Relaxed structures: MgIrRhAl

One point defect at a time was put into MgIrRhAl: Mg vacancy; Al vacancy; Al-on-Rh antisite. The perfect cell has 32 atoms. Its lattice was held, and the atoms relaxed.

MgIrRhAl (F-43m), relaxed in r2SCAN+D3(BJ):
{"group": "F-43m", "cell": {"a": 6.019}, "sites": [["Al", "4b", 0, 0, 0.5], ["Ir", "4c", 0.25, 0.25, 0.25], ["Mg", "4a", 0, 0, 0], ["Rh", "4d", 0.25, 0.25, 0.75]]}

A neutral Mg vacancy in MgIrRhAl (F-43m), 32-atom cell, relaxed in r2SCAN:
{"group": "F-43m", "cell": {"a": 12.101}, "sites": [["Al", "4c", 0.25, 0.25, 0.25], ["Al", "4d", 0.25, 0.25, 0.75], ["Al", "24f", 0, 0, 0.2486], ["Ir", "16e", 0.1218, 0.1218, 0.8782], ["Ir", "16e", 0.1249, 0.1249, 0.3751], ["Mg", "4b", 0, 0, 0.5], ["Mg", "24g", 0.0003, 0.25, 0.75], ["Rh", "16e", 0.1218, 0.1218, 0.1218], ["Rh", "16e", 0.1247, 0.1247, 0.6248]]}

A neutral Mg vacancy in MgIrRhAl (F-43m), 32-atom cell, relaxed in PBEsol:
{"group": "F-43m", "cell": {"a": 12.077}, "sites": [["Al", "4c", 0.25, 0.25, 0.25], ["Al", "4d", 0.25, 0.25, 0.75], ["Al", "24f", 0, 0, 0.2488], ["Ir", "16e", 0.1214, 0.1214, 0.8786], ["Ir", "16e", 0.1249, 0.1249, 0.3751], ["Mg", "4b", 0, 0, 0.5], ["Mg", "24g", 0.0003, 0.25, 0.75], ["Rh", "16e", 0.1215, 0.1215, 0.1215], ["Rh", "16e", 0.1248, 0.1248, 0.6248]]}

A neutral Mg vacancy in MgIrRhAl (F-43m), 32-atom cell, relaxed in r2SCAN+D3(BJ):
{"group": "F-43m", "cell": {"a": 12.039}, "sites": [["Al", "4c", 0.25, 0.25, 0.25], ["Al", "4d", 0.25, 0.25, 0.75], ["Al", "24f", 0, 0, 0.2487], ["Ir", "16e", 0.1216, 0.1216, 0.8784], ["Ir", "16e", 0.1249, 0.1249, 0.3751], ["Mg", "4b", 0, 0, 0.5], ["Mg", "24g", 0.0003, 0.25, 0.75], ["Rh", "16e", 0.1218, 0.1218, 0.1218], ["Rh", "16e", 0.1248, 0.1248, 0.6248]]}

A neutral Al vacancy in MgIrRhAl (F-43m), 32-atom cell, relaxed in r2SCAN:
{"group": "F-43m", "cell": {"a": 12.101}, "sites": [["Al", "4c", 0.25, 0.25, 0.25], ["Al", "24f", 0, 0, 0.2501], ["Ir", "16e", 0.1241, 0.1241, 0.8759], ["Ir", "16e", 0.1256, 0.1256, 0.3744], ["Mg", "4a", 0, 0, 0], ["Mg", "4b", 0, 0, 0.5], ["Mg", "24g", 0.0027, 0.25, 0.75], ["Rh", "16e", 0.1253, 0.1253, 0.6253], ["Rh", "16e", 0.1258, 0.1258, 0.1258]]}

A neutral Al vacancy in MgIrRhAl (F-43m), 32-atom cell, relaxed in PBEsol:
{"group": "F-43m", "cell": {"a": 12.077}, "sites": [["Al", "4c", 0.25, 0.25, 0.25], ["Al", "24f", 0, 0, 0.25], ["Ir", "16e", 0.1244, 0.1244, 0.8756], ["Ir", "16e", 0.1256, 0.1256, 0.3744], ["Mg", "4a", 0, 0, 0], ["Mg", "4b", 0, 0, 0.5], ["Mg", "24g", 0.0027, 0.25, 0.75], ["Rh", "16e", 0.1254, 0.1254, 0.6254], ["Rh", "16e", 0.1258, 0.1258, 0.1258]]}

A neutral Al vacancy in MgIrRhAl (F-43m), 32-atom cell, relaxed in r2SCAN+D3(BJ):
{"group": "F-43m", "cell": {"a": 12.039}, "sites": [["Al", "4c", 0.25, 0.25, 0.25], ["Al", "24f", 0, 0, 0.25], ["Ir", "16e", 0.1244, 0.1244, 0.8756], ["Ir", "16e", 0.1256, 0.1256, 0.3744], ["Mg", "4a", 0, 0, 0], ["Mg", "4b", 0, 0, 0.5], ["Mg", "24g", 0.0025, 0.25, 0.75], ["Rh", "16e", 0.1256, 0.1256, 0.6256], ["Rh", "16e", 0.1258, 0.1258, 0.1258]]}

A neutral Al-on-Rh antisite in MgIrRhAl (F-43m), 32-atom cell, relaxed in r2SCAN:
{"group": "F-43m", "cell": {"a": 12.101}, "sites": [["Al", "4d", 0.25, 0.25, 0.75], ["Al", "16e", 0.1204, 0.1204, 0.8796], ["Al", "16e", 0.1249, 0.1249, 0.3751], ["Ir", "4a", 0, 0, 0], ["Ir", "4b", 0, 0, 0.5], ["Ir", "24g", 0.0056, 0.25, 0.75], ["Mg", "16e", 0.1216, 0.1216, 0.6216], ["Mg", "16e", 0.126, 0.126, 0.126], ["Rh", "4c", 0.25, 0.25, 0.25], ["Rh", "24f", 0, 0, 0.2497]]}

A neutral Al-on-Rh antisite in MgIrRhAl (F-43m), 32-atom cell, relaxed in PBEsol:
{"group": "F-43m", "cell": {"a": 12.077}, "sites": [["Al", "4d", 0.25, 0.25, 0.75], ["Al", "16e", 0.1203, 0.1203, 0.8797], ["Al", "16e", 0.1249, 0.1249, 0.3751], ["Ir", "4a", 0, 0, 0], ["Ir", "4b", 0, 0, 0.5], ["Ir", "24g", 0.0055, 0.25, 0.75], ["Mg", "16e", 0.1217, 0.1217, 0.6217], ["Mg", "16e", 0.126, 0.126, 0.126], ["Rh", "4c", 0.25, 0.25, 0.25], ["Rh", "24f", 0, 0, 0.2497]]}

A neutral Al-on-Rh antisite in MgIrRhAl (F-43m), 32-atom cell, relaxed in r2SCAN+D3(BJ):
{"group": "F-43m", "cell": {"a": 12.039}, "sites": [["Al", "4d", 0.25, 0.25, 0.75], ["Al", "16e", 0.1206, 0.1206, 0.8794], ["Al", "16e", 0.1249, 0.1249, 0.3751], ["Ir", "4a", 0, 0, 0], ["Ir", "4b", 0, 0, 0.5], ["Ir", "24g", 0.0056, 0.25, 0.75], ["Mg", "16e", 0.1217, 0.1217, 0.6217], ["Mg", "16e", 0.126, 0.126, 0.126], ["Rh", "4c", 0.25, 0.25, 0.25], ["Rh", "24f", 0, 0, 0.2497]]}
